Relaxed structures: Hf2SnGeO8

In Hf2SnGeO8, one Sn atom in 4 was replaced by Ti, Ga or Pb. All runs used one cell of 48 atoms, in which the atoms and the lattice relaxed.

Hf2SnGeO8 (Cmm2), relaxed in GAM (VASP):
{"group": "Cmm2", "cell": {"a": 6.738, "b": 6.74, "c": 6.337}, "sites": [["Ge", "2a", 0, 0, 0.9992], ["Hf", "2a", 0, 0, 0.4983], ["Hf", "2b", 0, 0.5, 0.243], ["O", "4d", 0.1928, 0.5, 0.5006], ["O", "4d", 0.2091, 0.5, 0.0036], ["O", "4e", 0, 0.1881, 0.7635], ["O", "4e", 0, 0.1884, 0.2335], ["Sn", "2b", 0, 0.5, 0.7571]]}

Hf2SnGeO8 (Cmm2), relaxed in r2SCAN+SOC (our DFT code):
{"group": "Cmm2", "cell": {"a": 6.654, "b": 6.663, "c": 6.281}, "sites": [["Ge", "2a", 0, 0, 0.998], ["Hf", "2a", 0, 0, 0.4989], ["Hf", "2b", 0, 0.5, 0.2422], ["O", "4d", 0.1877, 0, 0.2296], ["O", "4d", 0.1894, 0, 0.7664], ["O", "4e", 0, 0.288, 0.0015], ["O", "4e", 0, 0.308, 0.5034], ["Sn", "2b", 0, 0.5, 0.7591]]}

Ti substituting for Sn in Hf2SnGeO8 (Cmm2), 1 in 4, relaxed in r2SCAN (our DFT code):
{"group": "Fmm2", "cell": {"a": 13.286, "b": 13.304, "c": 12.498}, "sites": [["Ge", "8c", 0, 0.2497, 0.7517], ["Ge", "8d", 0.2485, 0, 0.2511], ["Hf", "4a", 0, 0, 0.1318], ["Hf", "4a", 0, 0, 0.625], ["Hf", "8b", 0.25, 0.25, 0.1289], ["Hf", "8c", 0, 0.2498, 0.5002], ["Hf", "8d", 0.2472, 0, 0.499], ["O", "8c", 0, 0.0946, 0.4929], ["O", "8c", 0, 0.0963, 0.9992], ["O", "8c", 0, 0.1021, 0.2573], ["O", "8c", 0, 0.1057, 0.7482], ["O", "8d", 0.1512, 0, 0.3659], ["O", "8d", 0.1557, 0, 0.6353], ["O", "8d", 0.1561, 0, 0.8668], ["O", "8d", 0.1563, 0, 0.1342], ["O", "16e", 0.0936, 0.2486, 0.136], ["O", "16e", 0.0949, 0.2484, 0.8666], ["O", "16e", 0.2477, 0.154, 0.4981], ["O", "16e", 0.2494, 0.1438, 0.2493], ["Sn", "4a", 0, 0, 0.8703], ["Sn", "8b", 0.25, 0.25, 0.3703], ["Ti", "4a", 0, 0, 0.371]]}

Ti substituting for Sn in Hf2SnGeO8 (Cmm2), 1 in 4, relaxed in PBEsol (our DFT code):
{"group": "Fmm2", "cell": {"a": 13.289, "b": 13.314, "c": 12.498}, "sites": [["Ge", "8c", 0, 0.2497, 0.7517], ["Ge", "8d", 0.2484, 0, 0.2511], ["Hf", "4a", 0, 0, 0.1319], ["Hf", "4a", 0, 0, 0.6243], ["Hf", "8b", 0.25, 0.25, 0.1287], ["Hf", "8c", 0, 0.2498, 0.5007], ["Hf", "8d", 0.2468, 0, 0.4992], ["O", "8c", 0, 0.0946, 0.4926], ["O", "8c", 0, 0.0964, 0.9997], ["O", "8c", 0, 0.1015, 0.2575], ["O", "8c", 0, 0.1054, 0.7473], ["O", "8d", 0.1509, 0, 0.3664], ["O", "8d", 0.1554, 0, 0.6349], ["O", "8d", 0.1562, 0, 0.1336], ["O", "8d", 0.1563, 0, 0.8676], ["O", "16e", 0.0938, 0.2485, 0.1356], ["O", "16e", 0.0948, 0.2482, 0.8673], ["O", "16e", 0.2472, 0.1539, 0.4985], ["O", "16e", 0.2493, 0.1439, 0.2486], ["Sn", "4a", 0, 0, 0.8703], ["Sn", "8b", 0.25, 0.25, 0.3703], ["Ti", "4a", 0, 0, 0.3712]]}

Ti substituting for Sn in Hf2SnGeO8 (Cmm2), 1 in 4, relaxed in GAM (VASP):
{"group": "Fmm2", "cell": {"a": 13.455, "b": 13.461, "c": 12.596}, "sites": [["Ge", "8c", 0, 0.2484, 0.7513], ["Ge", "8d", 0.2483, 0, 0.2502], ["Hf", "4a", 0, 0, 0.1315], ["Hf", "4a", 0, 0, 0.6235], ["Hf", "8b", 0.25, 0.25, 0.1286], ["Hf", "8c", 0, 0.2498, 0.5006], ["Hf", "8d", 0.2471, 0, 0.4989], ["O", "8c", 0, 0.095, 0.494], ["O", "8c", 0, 0.0967, 0.0007], ["O", "8c", 0, 0.0999, 0.2571], ["O", "8c", 0, 0.1041, 0.7471], ["O", "8d", 0.1521, 0, 0.3677], ["O", "8d", 0.1554, 0, 0.6328], ["O", "8d", 0.1558, 0, 0.1329], ["O", "8d", 0.1568, 0, 0.868], ["O", "16e", 0.0939, 0.2489, 0.1343], ["O", "16e", 0.0942, 0.2484, 0.8681], ["O", "16e", 0.2483, 0.1536, 0.4995], ["O", "16e", 0.2494, 0.1453, 0.2482], ["Sn", "4a", 0, 0, 0.8712], ["Sn", "8b", 0.25, 0.25, 0.3713], ["Ti", "4a", 0, 0, 0.3706]]}

Ti substituting for Sn in Hf2SnGeO8 (Cmm2), 1 in 4, relaxed in r2SCAN+SOC (our DFT code):
{"group": "Fmm2", "cell": {"a": 13.283, "b": 13.301, "c": 12.495}, "sites": [["Ge", "8c", 0, 0.2497, 0.7517], ["Ge", "8d", 0.2486, 0, 0.251], ["Hf", "4a", 0, 0, 0.1318], ["Hf", "4a", 0, 0, 0.625], ["Hf", "8b", 0.25, 0.25, 0.1289], ["Hf", "8c", 0, 0.2498, 0.5002], ["Hf", "8d", 0.2472, 0, 0.499], ["O", "8c", 0, 0.0946, 0.4929], ["O", "8c", 0, 0.0963, 0.9992], ["O", "8c", 0, 0.1021, 0.2572], ["O", "8c", 0, 0.1056, 0.7481], ["O", "8d", 0.1512, 0, 0.3659], ["O", "8d", 0.1557, 0, 0.6352], ["O", "8d", 0.1561, 0, 0.8668], ["O", "8d", 0.1563, 0, 0.1342], ["O", "16e", 0.0936, 0.2486, 0.1359], ["O", "16e", 0.0949, 0.2484, 0.8667], ["O", "16e", 0.2477, 0.154, 0.4982], ["O", "16e", 0.2494, 0.1438, 0.2493], ["Sn", "4a", 0, 0, 0.8703], ["Sn", "8b", 0.25, 0.25, 0.3703], ["Ti", "4a", 0, 0, 0.371]]}

Ti substituting for Sn in Hf2SnGeO8 (Cmm2), 1 in 4, relaxed in HSE06 (our DFT code):
{"group": "Fmm2", "cell": {"a": 13.28, "b": 13.297, "c": 12.485}, "sites": [["Ge", "8c", 0, 0.2496, 0.7517], ["Ge", "8d", 0.2485, 0, 0.2511], ["Hf", "4a", 0, 0, 0.1318], ["Hf", "4a", 0, 0, 0.6252], ["Hf", "8b", 0.25, 0.25, 0.1291], ["Hf", "8c", 0, 0.2497, 0.4999], ["Hf", "8d", 0.2472, 0, 0.4987], ["O", "8c", 0, 0.0942, 0.4926], ["O", "8c", 0, 0.0961, 0.9989], ["O", "8c", 0, 0.1015, 0.2579], ["O", "8c", 0, 0.1054, 0.7486], ["O", "8d", 0.1511, 0, 0.3658], ["O", "8d", 0.1559, 0, 0.6354], ["O", "8d", 0.1562, 0, 0.8665], ["O", "8d", 0.1566, 0, 0.1343], ["O", "16e", 0.0933, 0.2486, 0.1361], ["O", "16e", 0.0949, 0.2485, 0.8663], ["O", "16e", 0.2478, 0.1542, 0.498], ["O", "16e", 0.2494, 0.144, 0.2497], ["Sn", "4a", 0, 0, 0.8703], ["Sn", "8b", 0.25, 0.25, 0.3704], ["Ti", "4a", 0, 0, 0.3707]]}

Ga substituting for Sn in Hf2SnGeO8 (Cmm2), 1 in 4, relaxed in r2SCAN (our DFT code):
{"group": "Fmm2", "cell": {"a": 13.289, "b": 13.302, "c": 12.504}, "sites": [["Ga", "4a", 0, 0, 0.3717], ["Ge", "8c", 0, 0.2486, 0.2516], ["Ge", "8d", 0.2473, 0, 0.2514], ["Hf", "4a", 0, 0, 0.134], ["Hf", "4a", 0, 0, 0.6248], ["Hf", "8b", 0.25, 0.25, 0.1285], ["Hf", "8c", 0, 0.2483, 0.5001], ["Hf", "8d", 0.2449, 0, 0.4981], ["O", "8c", 0, 0.095, 0.4944], ["O", "8c", 0, 0.0965, 0.9997], ["O", "8c", 0, 0.1057, 0.2533], ["O", "8c", 0, 0.1063, 0.7491], ["O", "8d", 0.1515, 0, 0.365], ["O", "8d", 0.1559, 0, 0.6365], ["O", "8d", 0.1565, 0, 0.8669], ["O", "8d", 0.1569, 0, 0.134], ["O", "16e", 0.0941, 0.25, 0.1358], ["O", "16e", 0.0953, 0.2484, 0.8667], ["O", "16e", 0.2482, 0.154, 0.4981], ["O", "16e", 0.2494, 0.144, 0.2493], ["Sn", "4a", 0, 0, 0.8716], ["Sn", "8b", 0.25, 0.25, 0.3704]]}

Ga substituting for Sn in Hf2SnGeO8 (Cmm2), 1 in 4, relaxed in PBEsol (our DFT code):
{"group": "Fmm2", "cell": {"a": 13.293, "b": 13.315, "c": 12.511}, "sites": [["Ga", "4a", 0, 0, 0.3716], ["Ge", "8c", 0, 0.2486, 0.2516], ["Ge", "8d", 0.2471, 0, 0.2514], ["Hf", "4a", 0, 0, 0.1338], ["Hf", "4a", 0, 0, 0.6245], ["Hf", "8b", 0.25, 0.25, 0.1283], ["Hf", "8c", 0, 0.2483, 0.5006], ["Hf", "8d", 0.2444, 0, 0.4984], ["O", "8c", 0, 0.0951, 0.4946], ["O", "8c", 0, 0.0966, 0.0002], ["O", "8c", 0, 0.1055, 0.2526], ["O", "8c", 0, 0.1061, 0.7483], ["O", "8d", 0.1513, 0, 0.3656], ["O", "8d", 0.1557, 0, 0.6362], ["O", "8d", 0.1567, 0, 0.1333], ["O", "8d", 0.1568, 0, 0.8677], ["O", "16e", 0.0943, 0.25, 0.6353], ["O", "16e", 0.0951, 0.2482, 0.8675], ["O", "16e", 0.2481, 0.1539, 0.4985], ["O", "16e", 0.2493, 0.1441, 0.2486], ["Sn", "4a", 0, 0, 0.8718], ["Sn", "8b", 0.25, 0.25, 0.3704]]}

Ga substituting for Sn in Hf2SnGeO8 (Cmm2), 1 in 4, relaxed in GAM (VASP):
{"group": "Fmm2", "cell": {"a": 13.454, "b": 13.469, "c": 12.621}, "sites": [["Ga", "4a", 0, 0, 0.127], ["Ge", "8c", 0, 0.2473, 0.2495], ["Ge", "8d", 0.2487, 0, 0.2489], ["Hf", "4a", 0, 0, 0.3662], ["Hf", "4a", 0, 0, 0.8757], ["Hf", "8b", 0.25, 0.25, 0.3718], ["Hf", "8c", 0, 0.2456, 0.0019], ["Hf", "8d", 0.2484, 0, 0.9995], ["O", "8c", 0, 0.1533, 0.1332], ["O", "8c", 0, 0.1556, 0.8663], ["O", "8c", 0, 0.1563, 0.367], ["O", "8c", 0, 0.1569, 0.632], ["O", "8d", 0.0958, 0, 0.0032], ["O", "8d", 0.0968, 0, 0.4989], ["O", "8d", 0.1048, 0, 0.2486], ["O", "8d", 0.1049, 0, 0.7519], ["O", "16e", 0.1455, 0.2496, 0.2519], ["O", "16e", 0.1535, 0.2489, 0.0005], ["O", "16e", 0.2486, 0.0946, 0.6316], ["O", "16e", 0.2499, 0.0945, 0.8663], ["Sn", "4a", 0, 0, 0.6274], ["Sn", "8b", 0.25, 0.25, 0.1286]]}

Ga substituting for Sn in Hf2SnGeO8 (Cmm2), 1 in 4, relaxed in r2SCAN+SOC (our DFT code):
{"group": "Fmm2", "cell": {"a": 13.287, "b": 13.299, "c": 12.5}, "sites": [["Ga", "4a", 0, 0, 0.3717], ["Ge", "8c", 0, 0.2486, 0.2516], ["Ge", "8d", 0.2473, 0, 0.2514], ["Hf", "4a", 0, 0, 0.1339], ["Hf", "4a", 0, 0, 0.6247], ["Hf", "8b", 0.25, 0.25, 0.1285], ["Hf", "8c", 0, 0.2483, 0.5002], ["Hf", "8d", 0.2449, 0, 0.4982], ["O", "8c", 0, 0.095, 0.4945], ["O", "8c", 0, 0.0965, 0.9998], ["O", "8c", 0, 0.1057, 0.2532], ["O", "8c", 0, 0.1063, 0.7491], ["O", "8d", 0.1515, 0, 0.3651], ["O", "8d", 0.1558, 0, 0.6365], ["O", "8d", 0.1566, 0, 0.8669], ["O", "8d", 0.1568, 0, 0.134], ["O", "16e", 0.0941, 0.25, 0.1358], ["O", "16e", 0.0953, 0.2484, 0.8667], ["O", "16e", 0.2482, 0.154, 0.4982], ["O", "16e", 0.2494, 0.144, 0.2493], ["Sn", "4a", 0, 0, 0.8716], ["Sn", "8b", 0.25, 0.25, 0.3704]]}

Pb substituting for Sn in Hf2SnGeO8 (Cmm2), 1 in 4, relaxed in r2SCAN (our DFT code):
{"group": "Fmm2", "cell": {"a": 13.352, "b": 13.37, "c": 12.608}, "sites": [["Ge", "8c", 0, 0.2484, 0.7502], ["Ge", "8d", 0.2481, 0, 0.7507], ["Hf", "4a", 0, 0, 0.1282], ["Hf", "4a", 0, 0, 0.6307], ["Hf", "8b", 0.25, 0.25, 0.1288], ["Hf", "8c", 0, 0.2493, 0.0007], ["Hf", "8d", 0.2475, 0, 0.0016], ["O", "8c", 0, 0.0956, 0.9984], ["O", "8c", 0, 0.0979, 0.5042], ["O", "8c", 0, 0.1059, 0.7504], ["O", "8c", 0, 0.1099, 0.243], ["O", "8d", 0.1539, 0, 0.8668], ["O", "8d", 0.1559, 0, 0.1363], ["O", "8d", 0.1564, 0, 0.6349], ["O", "8d", 0.1605, 0, 0.3667], ["O", "16e", 0.0942, 0.2487, 0.6346], ["O", "16e", 0.0945, 0.249, 0.3667], ["O", "16e", 0.2484, 0.1539, 0.9982], ["O", "16e", 0.2492, 0.1442, 0.7491], ["Pb", "4a", 0, 0, 0.3698], ["Sn", "4a", 0, 0, 0.8711], ["Sn", "8b", 0.25, 0.25, 0.3704]]}

Pb substituting for Sn in Hf2SnGeO8 (Cmm2), 1 in 4, relaxed in PBEsol (our DFT code):
{"group": "Fmm2", "cell": {"a": 13.355, "b": 13.384, "c": 12.616}, "sites": [["Ge", "8c", 0, 0.2484, 0.7502], ["Ge", "8d", 0.248, 0, 0.7506], ["Hf", "4a", 0, 0, 0.1281], ["Hf", "4a", 0, 0, 0.6304], ["Hf", "8b", 0.25, 0.25, 0.1285], ["Hf", "8c", 0, 0.2493, 0.0011], ["Hf", "8d", 0.2473, 0, 0.0021], ["O", "8c", 0, 0.0957, 0.9988], ["O", "8c", 0, 0.098, 0.5045], ["O", "8c", 0, 0.1056, 0.7497], ["O", "8c", 0, 0.1097, 0.2422], ["O", "8d", 0.1542, 0, 0.8674], ["O", "8d", 0.1557, 0, 0.1359], ["O", "8d", 0.1563, 0, 0.6343], ["O", "8d", 0.1608, 0, 0.3675], ["O", "16e", 0.0942, 0.249, 0.3674], ["O", "16e", 0.0944, 0.2487, 0.6341], ["O", "16e", 0.2483, 0.1538, 0.9986], ["O", "16e", 0.2492, 0.1444, 0.7484], ["Pb", "4a", 0, 0, 0.3698], ["Sn", "4a", 0, 0, 0.8712], ["Sn", "8b", 0.25, 0.25, 0.3705]]}

Pb substituting for Sn in Hf2SnGeO8 (Cmm2), 1 in 4, relaxed in GAM (VASP):
{"group": "Fmm2", "cell": {"a": 13.518, "b": 13.528, "c": 12.721}, "sites": [["Ge", "8c", 0, 0.2479, 0.7498], ["Ge", "8d", 0.2485, 0, 0.7506], ["Hf", "4a", 0, 0, 0.3725], ["Hf", "4a", 0, 0, 0.8697], ["Hf", "8b", 0.25, 0.25, 0.3715], ["Hf", "8c", 0, 0.2474, 0.498], ["Hf", "8d", 0.2492, 0, 0.4991], ["O", "8c", 0, 0.1543, 0.6314], ["O", "8c", 0, 0.1556, 0.366], ["O", "8c", 0, 0.1562, 0.8666], ["O", "8c", 0, 0.1616, 0.1321], ["O", "8d", 0.096, 0, 0.5003], ["O", "8d", 0.0984, 0, 0.9943], ["O", "8d", 0.1045, 0, 0.7508], ["O", "8d", 0.1086, 0, 0.2582], ["O", "16e", 0.1458, 0.2492, 0.752], ["O", "16e", 0.1535, 0.2487, 0.5003], ["O", "16e", 0.249, 0.0945, 0.8675], ["O", "16e", 0.2491, 0.0938, 0.1317], ["Pb", "4a", 0, 0, 0.1292], ["Sn", "4a", 0, 0, 0.6279], ["Sn", "8b", 0.25, 0.25, 0.1285]]}

Pb substituting for Sn in Hf2SnGeO8 (Cmm2), 1 in 4, relaxed in r2SCAN+SOC (our DFT code):
{"group": "Fmm2", "cell": {"a": 13.348, "b": 13.367, "c": 12.603}, "sites": [["Ge", "8c", 0, 0.2484, 0.7502], ["Ge", "8d", 0.2481, 0, 0.7506], ["Hf", "4a", 0, 0, 0.1283], ["Hf", "4a", 0, 0, 0.6306], ["Hf", "8b", 0.25, 0.25, 0.1287], ["Hf", "8c", 0, 0.2493, 0.0007], ["Hf", "8d", 0.2475, 0, 0.0016], ["O", "8c", 0, 0.0956, 0.9984], ["O", "8c", 0, 0.0979, 0.5041], ["O", "8c", 0, 0.1058, 0.7504], ["O", "8c", 0, 0.1099, 0.243], ["O", "8d", 0.154, 0, 0.8668], ["O", "8d", 0.1559, 0, 0.1362], ["O", "8d", 0.1564, 0, 0.6349], ["O", "8d", 0.1605, 0, 0.3667], ["O", "16e", 0.0942, 0.2487, 0.6346], ["O", "16e", 0.0945, 0.2491, 0.3667], ["O", "16e", 0.2484, 0.1539, 0.9982], ["O", "16e", 0.2493, 0.1442, 0.7491], ["Pb", "4a", 0, 0, 0.3697], ["Sn", "4a", 0, 0, 0.8711], ["Sn", "8b", 0.25, 0.25, 0.3704]]}

Pb substituting for Sn in Hf2SnGeO8 (Cmm2), 1 in 4, relaxed in HSE06 (our DFT code):
{"group": "Fmm2", "cell": {"a": 13.345, "b": 13.361, "c": 12.589}, "sites": [["Ge", "8c", 0, 0.2486, 0.7503], ["Ge", "8d", 0.2482, 0, 0.7507], ["Hf", "4a", 0, 0, 0.1283], ["Hf", "4a", 0, 0, 0.6308], ["Hf", "8b", 0.25, 0.25, 0.129], ["Hf", "8c", 0, 0.2494, 0.0004], ["Hf", "8d", 0.2477, 0, 0.0011], ["O", "8c", 0, 0.0955, 0.9981], ["O", "8c", 0, 0.0975, 0.5034], ["O", "8c", 0, 0.1057, 0.7507], ["O", "8c", 0, 0.1092, 0.2441], ["O", "8d", 0.154, 0, 0.8665], ["O", "8d", 0.1562, 0, 0.1362], ["O", "8d", 0.1567, 0, 0.635], ["O", "8d", 0.1601, 0, 0.3663], ["O", "16e", 0.0939, 0.2489, 0.6348], ["O", "16e", 0.0945, 0.2491, 0.3665], ["O", "16e", 0.2486, 0.1541, 0.998], ["O", "16e", 0.2493, 0.1445, 0.7496], ["Pb", "4a", 0, 0, 0.3699], ["Sn", "4a", 0, 0, 0.8711], ["Sn", "8b", 0.25, 0.25, 0.3705]]}
